Crystal record: ScNi4Zn8 (I4/mmm)

The starting structure is that of ScFe4Al8 (I4/mmm), with Fe replaced by Ni, and Al replaced by Zn.

VASP relaxed the atoms and the lattice in PBE, with PBE PAW potentials (Sc_sv, Ni_pv, Zn), a 520 eV cutoff, Gaussian smearing of 0.1 eV and 6×6×6 k-points along the computed cell's own vectors. The spins are collinear and spin–orbit coupling is left out, so no moment has an orbital part. An atom's moment is the part within a sphere round it, so the atoms' moments needn't add up to the cell's.

Computing times, on virtual CPUs of a shared Intel Xeon server
Method | k-points | Work | Runs | Total CPU time
PBE (VASP) | 6×6×6 | 1 cell of 13 atoms, relaxed | 6 | 7.4 h
A total includes any relaxation, mostly from another method's geometry, and further runs for band edges, spin states, other properties or references, whose cells and meshes can differ.

The PBE formation energy is against the pure elements, each relaxed by the same method, and has no fitted corrections. In a test on known compounds, such values lay typically 0.05 eV per atom from measured enthalpies, and over 0.18 in one case of ten. It doesn't show whether the crystal is stable against other compounds.

Net spin moment of the 13-atom cell: PBE gives 0.00 μB
Formation energy: PBE gives −0.284 eV/atom
Volume: PBE gives 13.87 Å³ per atom

In PBE the state given has no atom with a moment of 0.1 μB or more, and no gap or one of under 0.1 eV. Its spins started with sizes of 1.5 μB on Ni. The crystal was first relaxed from a start with parallel spins, and two other patterns of signs were then tried at that geometry. Both ended with much the same moments as the first. An order that wasn't tried may lie lower. The relaxation kept the symmetry of the atoms and their starting spins. Any distortions of under 0.02 Å were then averaged out.

The crystal is tetragonal, I4/mmm (No. 139), with a = 8.460 Å, c = 5.039 Å. These and the sites are of the conventional cell, and the computed one has 13 atoms.

Element | Site | Position | Spin moment in PBE (μB)
Sc | 2a | 0, 0, 0 | 0.00
Ni | 8f | 1/4, 1/4, 1/4 | 0.00
Zn | 8i | 0, 0.3369, 0 | 0.00
Zn | 8j | 0, 0.2189, 1/2 | 0.00